Tetragonal Ba2LaAu from first principles

The starting structure is a calculated one from the Alexandria database (agm003169974).

How was it computed?
The geometry is from r2SCAN (our DFT code, 500 eV cutoff) under symmetry constraints. Single-point runs followed with the hybrid HSE06 (our DFT code) and the hybrid HSEsol+SOC (our DFT code). Values from PBEsol (our DFT code) follow a separate relaxation.

Computing times, on virtual CPUs of a shared Intel Xeon server
Method | k-points | One run
r2SCAN (our DFT code) | 10×10×4 | 1.8 min on 1 CPU
r2SCAN (VASP) | 10×10×4 | not given
PBEsol (our DFT code) | 10×10×4 | 73 s on 1 CPU
r2SCAN+rVV10 (our DFT code) | 10×10×4 | 96 s on 1 CPU
HSE06 (our DFT code) | 10×10×4 | 1.8 min on 6 CPUs
HSEsol+SOC (our DFT code) | 10×10×4 | 5.1 min on 16 CPUs
One run is the wall time to compute the 4-atom cell from scratch, at fixed geometry with those k-points, plus any analysis of its bands, orbitals and charges, which differs between methods.

The Fermi velocity is from interpolated bands, which at times puts it 10 to 20% too low. HSE06 tends to make a metal's bands too wide and its moments too large, so a GGA is often nearer to measurement. HSEsol+SOC tends to make a metal's bands too wide and its moments too large, so a GGA is often nearer to measurement. HSEsol is HSE06's screened hybrid on PBEsol in place of PBE. The density of states is a broadened average over interpolated bands, and can be 20% or more from the value at the Fermi level itself.

Where are the atoms?
Tetragonal, P4mm (No. 99), with a = 3.979 Å, c = 10.819 Å
Ba 1a (0, 0, 0.0072), 1b (1/2, 1/2, 0.6495)
La 1a (0, 0, 0.3369)
Au 1b (1/2, 1/2, 0.2078)

What does the calculation predict?
Formation energy (eV/atom): r2SCAN gives −0.369, PBEsol gives −0.313
Volume per atom (Å³): r2SCAN gives 42.83, PBEsol gives 39.17
Bulk modulus (GPa): PBEsol gives 19
Density of states at E_F (states/eV per atom): r2SCAN gives 1.30, HSE06 gives 1.12, PBEsol gives 1.45, HSEsol+SOC gives 1.11
Shear modulus (GPa): PBEsol gives 11
Debye temperature from elasticity (K): PBEsol gives 126
Highest phonon at Γ (cm⁻¹): PBEsol gives 92
Mean Fermi velocity (10⁵ m/s): r2SCAN gives 2.7, HSE06 gives 3.2, PBEsol gives 2.5, HSEsol+SOC gives 3.1

It has no band gap in r2SCAN. It has none in HSE06 or HSEsol+SOC either.

What is known of its stability?
At 0 K, PBEsol finds no imaginary vibration at the zone centre, though the machine-learned potential PET-MAD-S 1.6 finds a vibration that is very soft or unstable.